Relaxed structures: BaAlBr6

Hydrostatic pressure was applied to BaAlBr6. The atoms and the lattice relaxed at each pressure.

BaAlBr6 (Fm-3m), unstable to distortion according to a learned potential, relaxed in AM05 (Quantum ESPRESSO):
{"group": "Fm-3m", "cell": {"a": 11.308}, "sites": [["Al", "4b", 0, 0, 0.5], ["Ba", "4a", 0, 0, 0], ["Br", "24e", 0, 0, 0.281]]}

BaAlBr6 (Fm-3m), unstable to distortion according to a learned potential, relaxed in MS-B86bl (VASP):
{"group": "Fm-3m", "cell": {"a": 11.492}, "sites": [["Al", "4b", 0, 0, 0.5], ["Ba", "4a", 0, 0, 0], ["Br", "24e", 0, 0, 0.2824]]}

BaAlBr6 (Fm-3m), unstable to distortion according to a learned potential, relaxed in LDA (SIESTA):
{"group": "Fm-3m", "cell": {"a": 11.064}, "sites": [["Al", "4b", 0, 0, 0.5], ["Ba", "4a", 0, 0, 0], ["Br", "24e", 0, 0, 0.2778]]}

BaAlBr6 (Fm-3m), at 1.5 GPa, relaxed in r2SCAN (VASP):
{"group": "Fm-3m", "cell": {"a": 11.064}, "sites": [["Al", "4b", 0, 0, 0.5], ["Ba", "4a", 0, 0, 0], ["Br", "24e", 0, 0, 0.2789]]}

BaAlBr6 (Fm-3m), at 1.5 GPa, relaxed in PBEsol (GPAW):
{"group": "Fm-3m", "cell": {"a": 10.989}, "sites": [["Al", "4b", 0, 0, 0.5], ["Ba", "4a", 0, 0, 0], ["Br", "24e", 0, 0, 0.278]]}

BaAlBr6 (Fm-3m), at 1.5 GPa, relaxed in MS-B86bl (VASP):
{"group": "Fm-3m", "cell": {"a": 11.186}, "sites": [["Al", "4b", 0, 0, 0.5], ["Ba", "4a", 0, 0, 0], ["Br", "24e", 0, 0, 0.2795]]}

BaAlBr6 (Fm-3m), at 1.5 GPa, relaxed in LDA (SIESTA):
{"group": "Fm-3m", "cell": {"a": 10.856}, "sites": [["Al", "4b", 0, 0, 0.5], ["Ba", "4a", 0, 0, 0], ["Br", "24e", 0, 0, 0.2763]]}

BaAlBr6 (Fm-3m), at 3 GPa, relaxed in r2SCAN (VASP):
{"group": "Fm-3m", "cell": {"a": 10.878}, "sites": [["Al", "4b", 0, 0, 0.5], ["Ba", "4a", 0, 0, 0], ["Br", "24e", 0, 0, 0.2775]]}

BaAlBr6 (Fm-3m), at 3 GPa, relaxed in PBEsol (GPAW):
{"group": "Fm-3m", "cell": {"a": 10.808}, "sites": [["Al", "4b", 0, 0, 0.5], ["Ba", "4a", 0, 0, 0], ["Br", "24e", 0, 0, 0.2767]]}

BaAlBr6 (Fm-3m), at 3 GPa, relaxed in MS-B86bl (VASP):
{"group": "Fm-3m", "cell": {"a": 10.973}, "sites": [["Al", "4b", 0, 0, 0.5], ["Ba", "4a", 0, 0, 0], ["Br", "24e", 0, 0, 0.2778]]}

BaAlBr6 (Fm-3m), at 3 GPa, relaxed in LDA (SIESTA):
{"group": "Fm-3m", "cell": {"a": 10.694}, "sites": [["Al", "4b", 0, 0, 0.5], ["Ba", "4a", 0, 0, 0], ["Br", "24e", 0, 0, 0.2752]]}

BaAlBr6 (Fm-3m), at 6 GPa, relaxed in r2SCAN (VASP):
{"group": "Fm-3m", "cell": {"a": 10.604}, "sites": [["Al", "4b", 0, 0, 0.5], ["Ba", "4a", 0, 0, 0], ["Br", "24e", 0, 0, 0.2757]]}

BaAlBr6 (Fm-3m), at 6 GPa, relaxed in PBEsol (GPAW):
{"group": "Fm-3m", "cell": {"a": 10.54}, "sites": [["Al", "4b", 0, 0, 0.5], ["Ba", "4a", 0, 0, 0], ["Br", "24e", 0, 0, 0.275]]}

BaAlBr6 (Fm-3m), at 6 GPa, relaxed in AM05 (Quantum ESPRESSO):
{"group": "Fm-3m", "cell": {"a": 10.564}, "sites": [["Al", "4b", 0, 0, 0.5], ["Ba", "4a", 0, 0, 0], ["Br", "24e", 0, 0, 0.2753]]}

BaAlBr6 (Fm-3m), at 6 GPa, relaxed in MS-B86bl (VASP):
{"group": "Fm-3m", "cell": {"a": 10.668}, "sites": [["Al", "4b", 0, 0, 0.5], ["Ba", "4a", 0, 0, 0], ["Br", "24e", 0, 0, 0.2757]]}

BaAlBr6 (Fm-3m), at 6 GPa, relaxed in LDA (SIESTA):
{"group": "Fm-3m", "cell": {"a": 10.45}, "sites": [["Al", "4b", 0, 0, 0.5], ["Ba", "4a", 0, 0, 0], ["Br", "24e", 0, 0, 0.2738]]}
